Relaxed structures: TaN

The amount of Pd in TaN was varied, by putting it in place of one Ta atom in cells of 36, 16 and 8 atoms. In each cell the atoms and the lattice relaxed.

TaN (P-6m2), relaxed in HSEsol (our DFT code):
{"group": "P-6m2", "cell": {"a": 2.912, "c": 2.859}, "sites": [["N", "1b", 0, 0, 0.5], ["Ta", "1e", "2/3", "1/3", 0]]}

Pd substituting for Ta in TaN (P-6m2), 5.56% Pd, relaxed in r2SCAN (our DFT code):
{"group": "R3m", "cell": {"a": 8.836, "c": 17.25}, "sites": [["N", "9b", 0.2127, 0.4254, 0.2464], ["N", "9b", 0.2129, 0.4258, 0.4212], ["N", "9b", 0.2216, 0.4432, 0.7489], ["N", "9b", 0.2216, 0.4433, 0.9184], ["N", "9b", 0.2218, 0.4437, 0.0833], ["N", "9b", 0.2219, 0.4437, 0.5834], ["Pd", "3a", 0, 0, 0.6601], ["Ta", "3a", 0, 0, 0.1668], ["Ta", "3a", 0, 0, 0.3342], ["Ta", "3a", 0, 0, 0.5036], ["Ta", "3a", 0, 0, 0.8279], ["Ta", "3a", 0, 0, 0.999], ["Ta", "18c", 0.0004, 0.3345, 0.8336], ["Ta", "18c", 0.004, 0.3335, 0.3337]]}

Pd substituting for Ta in TaN (P-6m2), 5.56% Pd, relaxed in PBEsol (our DFT code):
{"group": "R3m", "cell": {"a": 8.798, "c": 17.167}, "sites": [["N", "9b", 0.2129, 0.4257, 0.4212], ["N", "9b", 0.2129, 0.4258, 0.2465], ["N", "9b", 0.2216, 0.4433, 0.9184], ["N", "9b", 0.2219, 0.4437, 0.7491], ["N", "9b", 0.2219, 0.4439, 0.0834], ["N", "9b", 0.2221, 0.4443, 0.5833], ["Pd", "3a", 0, 0, 0.6596], ["Ta", "3a", 0, 0, 0.1669], ["Ta", "3a", 0, 0, 0.3342], ["Ta", "3a", 0, 0, 0.5033], ["Ta", "3a", 0, 0, 0.8277], ["Ta", "3a", 0, 0, 0.999], ["Ta", "18c", 0.0005, 0.3345, 0.8336], ["Ta", "18c", 0.0042, 0.3342, 0.3337]]}

Pd substituting for Ta in TaN (P-6m2), 5.56% Pd, relaxed in HSEsol (our DFT code):
{"group": "R3m", "cell": {"a": 8.763, "c": 17.088}, "sites": [["N", "9b", 0.2127, 0.4254, 0.4209], ["N", "9b", 0.2127, 0.4255, 0.2463], ["N", "9b", 0.2216, 0.4433, 0.7488], ["N", "9b", 0.2217, 0.4433, 0.9184], ["N", "9b", 0.2219, 0.4438, 0.0834], ["N", "9b", 0.2219, 0.4438, 0.5833], ["Pd", "3a", 0, 0, 0.6625], ["Ta", "3a", 0, 0, 0.1668], ["Ta", "3a", 0, 0, 0.3344], ["Ta", "3a", 0, 0, 0.5041], ["Ta", "3a", 0, 0, 0.8279], ["Ta", "3a", 0, 0, 0.9989], ["Ta", "18c", 0.0006, 0.3347, 0.8335], ["Ta", "18c", 0.0042, 0.3337, 0.3335]]}

Pd substituting for Ta in TaN (P-6m2), 12.5% Pd, relaxed in r2SCAN (our DFT code):
{"group": "P-6m2", "cell": {"a": 5.911, "c": 5.741}, "sites": [["N", "2i", "2/3", "1/3", 0.2422], ["N", "6n", 0.1554, 0.3108, 0.2639], ["Pd", "1c", "1/3", "2/3", 0], ["Ta", "1d", "1/3", "2/3", 0.5], ["Ta", "3j", 0.3245, 0.1622, 0], ["Ta", "3k", 0.3322, 0.1661, 0.5]]}

Pd substituting for Ta in TaN (P-6m2), 12.5% Pd, relaxed in PBEsol (our DFT code):
{"group": "P-6m2", "cell": {"a": 5.883, "c": 5.713}, "sites": [["N", "2i", "2/3", "1/3", 0.2425], ["N", "6n", 0.1556, 0.3112, 0.2636], ["Pd", "1c", "1/3", "2/3", 0], ["Ta", "1d", "1/3", "2/3", 0.5], ["Ta", "3j", 0.3255, 0.1628, 0], ["Ta", "3k", 0.3324, 0.1662, 0.5]]}

Pd substituting for Ta in TaN (P-6m2), 12.5% Pd, relaxed in HSE06 (our DFT code):
{"group": "P-6m2", "cell": {"a": 5.896, "c": 5.719}, "sites": [["N", "2i", "2/3", "1/3", 0.2421], ["N", "6n", 0.155, 0.31, 0.2638], ["Pd", "1c", "1/3", "2/3", 0], ["Ta", "1d", "1/3", "2/3", 0.5], ["Ta", "3j", 0.3235, 0.1618, 0], ["Ta", "3k", 0.3323, 0.1661, 0.5]]}

Pd substituting for Ta in TaN (P-6m2), 12.5% Pd, relaxed in HSEsol (our DFT code):
{"group": "P-6m2", "cell": {"a": 5.861, "c": 5.686}, "sites": [["N", "2i", "2/3", "1/3", 0.2424], ["N", "6n", 0.1552, 0.3104, 0.2636], ["Pd", "1c", "1/3", "2/3", 0], ["Ta", "1d", "1/3", "2/3", 0.5], ["Ta", "3j", 0.3241, 0.162, 0], ["Ta", "3k", 0.3324, 0.1662, 0.5]]}

Pd substituting for Ta in TaN (P-6m2), 25% Pd, relaxed in r2SCAN (our DFT code):
8
Lattice="-2.9466 0 2.8535 2.9466 0 2.8535 0 5.1964 -2.8535" pbc="T T T"
N 0 1.844 1.309
N -1.473 4.188 1.427
N 1.473 4.188 1.427
Pd 0 0.124 2.853
Ta -1.448 2.606 2.853
Ta 1.448 2.606 2.853
Ta 0 5.117 2.853
N 0 1.844 4.398

Pd substituting for Ta in TaN (P-6m2), 25% Pd, relaxed in PBEsol (our DFT code):
8
Lattice="-2.9315 0 2.8426 2.9315 0 2.8426 0 5.1586 -2.8426" pbc="T T T"
N 0 1.825 1.308
N -1.466 4.169 1.421
N 1.466 4.169 1.421
Pd 0 0.094 2.843
Ta -1.443 2.587 2.843
Ta 1.443 2.587 2.843
Ta 0 5.098 2.843
N 0 1.825 4.377

Pd substituting for Ta in TaN (P-6m2), 25% Pd, relaxed in r2SCAN+rVV10 (VASP):
8
Lattice="-2.9454 0 2.8555 2.9454 0 2.8555 0 5.1893 -2.8555" pbc="T T T"
N 0 1.838 1.311
N -1.473 4.187 1.428
N 1.473 4.187 1.428
Pd 0 0.118 2.855
Ta -1.448 2.603 2.855
Ta 1.448 2.603 2.855
Ta 0 5.114 2.855
N 0 1.838 4.4

Pd substituting for Ta in TaN (P-6m2), 25% Pd, relaxed in HSE06 (our DFT code):
8
Lattice="-2.9386 0 2.8403 2.9386 0 2.8403 0 5.1894 -2.8403" pbc="T T T"
N 0 1.848 1.302
N -1.469 4.177 1.42
N 1.469 4.177 1.42
Pd 0 0.121 2.84
Ta -1.443 2.605 2.84
Ta 1.443 2.605 2.84
Ta 0 5.106 2.84
N 0 1.848 4.379

Pd substituting for Ta in TaN (P-6m2), 25% Pd, relaxed in HSEsol (our DFT code):
8
Lattice="-2.9213 0 2.8241 2.9213 0 2.8241 0 5.1522 -2.8241" pbc="T T T"
N 0 1.831 1.297
N -1.461 4.153 1.412
N 1.461 4.153 1.412
Pd 0 0.112 2.824
Ta -1.435 2.585 2.824
Ta 1.435 2.585 2.824
Ta 0 5.077 2.824
N 0 1.831 4.351
